Relaxed structures: Mn3GaN

In Mn3GaN, a fraction x of the Ga atoms was replaced by Zn. Every composition used one cell of 10 atoms with 2 of these sites, and the atoms and the lattice relaxed.

Mn3ZnN (Pm-3m), spin-polarized, relaxed in LDA (Quantum ESPRESSO):
{"group": "Pm-3m", "cell": {"a": 3.688}, "sites": [["Mn", "3c", 0, 0.5, 0.5], ["N", "1b", 0.5, 0.5, 0.5], ["Zn", "1a", 0, 0, 0]]}
